Relaxed structures: Ge5Si3

In Ge5Si3, every Si atom was replaced by C or Sn. Each began in the structure of Ge5Si3, and the atoms and the lattice relaxed within its symmetry.

Ge5Si3 (R3m), relaxed in MS0 (VASP):
{"group": "R3m", "cell": {"a": 3.932, "c": 38.518}, "sites": [["Ge", "3a", 0, 0, 0.0623], ["Ge", "3a", 0, 0, 0.2493], ["Ge", "3a", 0, 0, 0.313], ["Ge", "3a", 0, 0, 0.4998], ["Ge", "3a", 0, 0, 0.7507], ["Si", "3a", 0, 0, 0.0001], ["Si", "3a", 0, 0, 0.5622], ["Si", "3a", 0, 0, 0.8127]]}

Ge5Si3 (R3m), relaxed in HISS (our DFT code):
{"group": "R3m", "cell": {"a": 3.925, "c": 38.431}, "sites": [["Ge", "3a", 0, 0, 0.2493], ["Ge", "3a", 0, 0, 0.5001], ["Ge", "3a", 0, 0, 0.687], ["Ge", "3a", 0, 0, 0.7507], ["Ge", "3a", 0, 0, 0.9379], ["Si", "3a", 0, 0, 0.1872], ["Si", "3a", 0, 0, 0.4378], ["Si", "3a", 0, 0, 0]]}

Ge5C3 (R3m), relaxed in PBEsol (our DFT code):
{"group": "R3m", "cell": {"a": 3.179, "c": 40.762}, "sites": [["C", "3a", 0, 0, 0.0124], ["C", "3a", 0, 0, 0.1719], ["C", "3a", 0, 0, 0.44], ["Ge", "3a", 0, 0, 0.2209], ["Ge", "3a", 0, 0, 0.4889], ["Ge", "3a", 0, 0, 0.6958], ["Ge", "3a", 0, 0, 0.7567], ["Ge", "3a", 0, 0, 0.9634]]}

Ge5C3 (R3m), relaxed in MS0 (VASP):
{"group": "R3m", "cell": {"a": 3.167, "c": 41.613}, "sites": [["C", "3a", 0, 0, 0.5605], ["C", "3a", 0, 0, 0.8302], ["C", "3a", 0, 0, 0.9853], ["Ge", "3a", 0, 0, 0.0331], ["Ge", "3a", 0, 0, 0.2434], ["Ge", "3a", 0, 0, 0.3023], ["Ge", "3a", 0, 0, 0.513], ["Ge", "3a", 0, 0, 0.7821]]}

Ge5C3 (R3m), relaxed in HSE06 (our DFT code):
{"group": "R3m", "cell": {"a": 3.183, "c": 41.637}, "sites": [["C", "3a", 0, 0, 0.5602], ["C", "3a", 0, 0, 0.8297], ["C", "3a", 0, 0, 0.986], ["Ge", "3a", 0, 0, 0.0337], ["Ge", "3a", 0, 0, 0.2431], ["Ge", "3a", 0, 0, 0.3029], ["Ge", "3a", 0, 0, 0.5125], ["Ge", "3a", 0, 0, 0.782]]}

Ge5C3 (R3m), relaxed in HISS (our DFT code):
{"group": "R3m", "cell": {"a": 3.166, "c": 41.486}, "sites": [["C", "3a", 0, 0, 0.5602], ["C", "3a", 0, 0, 0.83], ["C", "3a", 0, 0, 0.9856], ["Ge", "3a", 0, 0, 0.0333], ["Ge", "3a", 0, 0, 0.2431], ["Ge", "3a", 0, 0, 0.3026], ["Ge", "3a", 0, 0, 0.5127], ["Ge", "3a", 0, 0, 0.7824]]}

Ge5Sn3 (R3m), relaxed in r2SCAN (our DFT code):
{"group": "R3m", "cell": {"a": 4.26, "c": 41.774}, "sites": [["Ge", "3a", 0, 0, 0.2521], ["Ge", "3a", 0, 0, 0.4997], ["Ge", "3a", 0, 0, 0.6889], ["Ge", "3a", 0, 0, 0.7477], ["Ge", "3a", 0, 0, 0.9366], ["Sn", "3a", 0, 0, 0.0003], ["Sn", "3a", 0, 0, 0.1884], ["Sn", "3a", 0, 0, 0.4363]]}

Ge5Sn3 (R3m), relaxed in HSE06 (our DFT code):
{"group": "R3m", "cell": {"a": 4.261, "c": 41.779}, "sites": [["Ge", "3a", 0, 0, 0.252], ["Ge", "3a", 0, 0, 0.4997], ["Ge", "3a", 0, 0, 0.6889], ["Ge", "3a", 0, 0, 0.7478], ["Ge", "3a", 0, 0, 0.9366], ["Sn", "3a", 0, 0, 0.0003], ["Sn", "3a", 0, 0, 0.1883], ["Sn", "3a", 0, 0, 0.4364]]}

Ge5Sn3 (R3m), relaxed in HISS (our DFT code):
{"group": "R3m", "cell": {"a": 4.229, "c": 41.471}, "sites": [["Ge", "3a", 0, 0, 0.0633], ["Ge", "3a", 0, 0, 0.2522], ["Ge", "3a", 0, 0, 0.3111], ["Ge", "3a", 0, 0, 0.5003], ["Ge", "3a", 0, 0, 0.7481], ["Sn", "3a", 0, 0, 0.5637], ["Sn", "3a", 0, 0, 0.8117], ["Sn", "3a", 0, 0, 0.9997]]}
